Relaxed structures: Pd11Au4In9

One point defect at a time was put into Pd11Au4In9: In vacancy (10-fold site); Au interstitial. The perfect cell has 48 atoms. Its lattice was held, and the atoms relaxed.

Pd11Au4In9 (Cmmm), relaxed in r2SCAN:
{"group": "Cmmm", "cell": {"a": 14.165, "b": 18.593, "c": 3.179}, "sites": [["Au", "8q", 0.1629, 0.4195, 0.5], ["In", "2c", 0, 0.5, 0.5], ["In", "8q", 0.1114, 0.0921, 0.5], ["In", "8q", 0.1183, 0.275, 0.5], ["Pd", "2a", 0, 0, 0], ["Pd", "4g", 0.211, 0, 0], ["Pd", "4i", 0, 0.1874, 0], ["Pd", "4i", 0, 0.3678, 0], ["Pd", "8p", 0.2202, 0.1782, 0]]}

Pd11Au4In9 (Cmmm), relaxed in PBEsol:
{"group": "Cmmm", "cell": {"a": 14.167, "b": 18.559, "c": 3.11}, "sites": [["Au", "8q", 0.163, 0.4203, 0.5], ["In", "2c", 0, 0.5, 0.5], ["In", "8q", 0.1107, 0.0928, 0.5], ["In", "8q", 0.1186, 0.2761, 0.5], ["Pd", "2a", 0, 0, 0], ["Pd", "4g", 0.21, 0, 0], ["Pd", "4i", 0, 0.1886, 0], ["Pd", "4i", 0, 0.3687, 0], ["Pd", "8p", 0.2207, 0.1783, 0]]}

A neutral In vacancy (10-fold site) in Pd11Au4In9 (Cmmm), 48-atom cell, relaxed in r2SCAN:
{"group": "Cmmm", "cell": {"a": 14.165, "b": 18.593, "c": 6.358}, "sites": [["Au", "16r", 0.1411, 0.4224, 0.2584], ["In", "2b", 0, 0.5, 0], ["In", "16r", 0.117, 0.0883, 0.2489], ["In", "16r", 0.1219, 0.2682, 0.2502], ["Pd", "2a", 0, 0, 0], ["Pd", "2d", 0, 0, 0.5], ["Pd", "4g", 0.2273, 0, 0], ["Pd", "4h", 0.2245, 0, 0.5], ["Pd", "4i", 0, 0.1808, 0], ["Pd", "4i", 0, 0.3503, 0], ["Pd", "4j", 0, 0.1776, 0.5], ["Pd", "4j", 0, 0.3474, 0.5], ["Pd", "8p", 0.2287, 0.1743, 0], ["Pd", "8q", 0.2295, 0.1734, 0.5]]}

A neutral In vacancy (10-fold site) in Pd11Au4In9 (Cmmm), 48-atom cell, relaxed in PBEsol:
{"group": "Cmmm", "cell": {"a": 14.167, "b": 18.559, "c": 6.22}, "sites": [["Au", "16r", 0.1413, 0.4224, 0.2577], ["In", "2b", 0, 0.5, 0], ["In", "16r", 0.1169, 0.0884, 0.2489], ["In", "16r", 0.1217, 0.2684, 0.2503], ["Pd", "2a", 0, 0, 0], ["Pd", "2d", 0, 0, 0.5], ["Pd", "4g", 0.2283, 0, 0], ["Pd", "4h", 0.2255, 0, 0.5], ["Pd", "4i", 0, 0.1809, 0], ["Pd", "4i", 0, 0.351, 0], ["Pd", "4j", 0, 0.1783, 0.5], ["Pd", "4j", 0, 0.349, 0.5], ["Pd", "8p", 0.2299, 0.1741, 0], ["Pd", "8q", 0.2303, 0.1733, 0.5]]}

A neutral Au interstitial in Pd11Au4In9 (Cmmm), 48-atom cell, relaxed in r2SCAN:
{"group": "Amm2", "cell": {"a": 6.358, "b": 18.593, "c": 14.165}, "sites": [["Au", "2a", 0, 0, 0.6109], ["Au", "8f", 0.2386, 0.0819, 0.331], ["Au", "8f", 0.2838, 0.0913, 0.6738], ["In", "4c", 0.2843, 0, 0.4846], ["In", "8f", 0.2454, 0.2227, 0.3841], ["In", "8f", 0.2504, 0.0914, 0.1087], ["In", "8f", 0.2507, 0.229, 0.6182], ["In", "8f", 0.2515, 0.0946, 0.8886], ["Pd", "2a", 0, 0, 0.2052], ["Pd", "2a", 0, 0, 0.7983], ["Pd", "2a", 0, 0, 0.9987], ["Pd", "2b", 0.5, 0, 0.2101], ["Pd", "2b", 0.5, 0, 0.7966], ["Pd", "2b", 0.5, 0, 0.9996], ["Pd", "4d", 0, 0.137, 0.5033], ["Pd", "4d", 0, 0.1778, 0.217], ["Pd", "4d", 0, 0.181, 0.7818], ["Pd", "4d", 0, 0.1865, 0.9991], ["Pd", "4e", 0.5, 0.1345, 0.4978], ["Pd", "4e", 0.5, 0.1737, 0.2184], ["Pd", "4e", 0.5, 0.1878, 0.9998], ["Pd", "4e", 0.5, 0.1879, 0.7873]]}

A neutral Au interstitial in Pd11Au4In9 (Cmmm), 48-atom cell, relaxed in PBEsol:
{"group": "Amm2", "cell": {"a": 6.22, "b": 18.559, "c": 14.167}, "sites": [["Au", "2a", 0, 0, 0.6131], ["Au", "8f", 0.2407, 0.0806, 0.3302], ["Au", "8f", 0.2816, 0.092, 0.6758], ["In", "4c", 0.2809, 0, 0.4844], ["In", "8f", 0.246, 0.2202, 0.3847], ["In", "8f", 0.2502, 0.092, 0.1067], ["In", "8f", 0.2503, 0.2285, 0.6185], ["In", "8f", 0.2516, 0.0956, 0.8884], ["Pd", "2a", 0, 0, 0.2036], ["Pd", "2a", 0, 0, 0.7989], ["Pd", "2a", 0, 0, 0.9977], ["Pd", "2b", 0.5, 0, 0.2077], ["Pd", "2b", 0.5, 0, 0.7964], ["Pd", "2b", 0.5, 0, 0.9981], ["Pd", "4d", 0, 0.1338, 0.5037], ["Pd", "4d", 0, 0.1768, 0.2174], ["Pd", "4d", 0, 0.1831, 0.7825], ["Pd", "4d", 0, 0.1881, 0.9986], ["Pd", "4e", 0.5, 0.1329, 0.4998], ["Pd", "4e", 0.5, 0.173, 0.2184], ["Pd", "4e", 0.5, 0.1892, 0.9991], ["Pd", "4e", 0.5, 0.1895, 0.7873]]}
